Relaxed structures: BaCaNb2O6

A uniaxial stress strained BaCaNb2O6 along [100]. Positive strain is tensile. The atoms and the rest of the lattice relaxed, so that the only stress is the imposed one.

BaCaNb2O6 (P4/mmm), +0.75% uniaxial strain along [100], relaxed in PBEsol:
{"group": "Pmmm", "cell": {"a": 4.02, "b": 4.059, "c": 8.034}, "sites": [["Ba", "1c", 0, 0, 0.5], ["Ca", "1a", 0, 0, 0], ["Nb", "2t", 0.5, 0.5, 0.2447], ["O", "1f", 0.5, 0.5, 0], ["O", "1h", 0.5, 0.5, 0.5], ["O", "2r", 0, 0.5, 0.2404], ["O", "2s", 0.5, 0, 0.2394]]}

BaCaNb2O6 (P4/mmm), +1.5% uniaxial strain along [100], relaxed in PBEsol:
{"group": "Pmmm", "cell": {"a": 4.012, "b": 4.089, "c": 8.02}, "sites": [["Ba", "1c", 0, 0, 0.5], ["Ca", "1a", 0, 0, 0], ["Nb", "2t", 0.5, 0.5, 0.2448], ["O", "1f", 0.5, 0.5, 0], ["O", "1h", 0.5, 0.5, 0.5], ["O", "2r", 0, 0.5, 0.2409], ["O", "2s", 0.5, 0, 0.2389]]}

BaCaNb2O6 (P4/mmm), +2.25% uniaxial strain along [100], relaxed in PBEsol:
{"group": "Pmmm", "cell": {"a": 4.005, "b": 4.12, "c": 8.007}, "sites": [["Ba", "1c", 0, 0, 0.5], ["Ca", "1a", 0, 0, 0], ["Nb", "2t", 0.5, 0.5, 0.2449], ["O", "1f", 0.5, 0.5, 0], ["O", "1h", 0.5, 0.5, 0.5], ["O", "2r", 0, 0.5, 0.2413], ["O", "2s", 0.5, 0, 0.2385]]}

BaCaNb2O6 (P4/mmm), +2.25% uniaxial strain along [100], other dimensions held, relaxed in PBEsol:
{"group": "Pmmm", "cell": {"a": 4.029, "b": 4.12, "c": 8.047}, "sites": [["Ba", "1c", 0, 0, 0.5], ["Ca", "1a", 0, 0, 0], ["Nb", "2t", 0.5, 0.5, 0.2447], ["O", "1f", 0.5, 0.5, 0], ["O", "1h", 0.5, 0.5, 0.5], ["O", "2r", 0, 0.5, 0.2411], ["O", "2s", 0.5, 0, 0.2389]]}
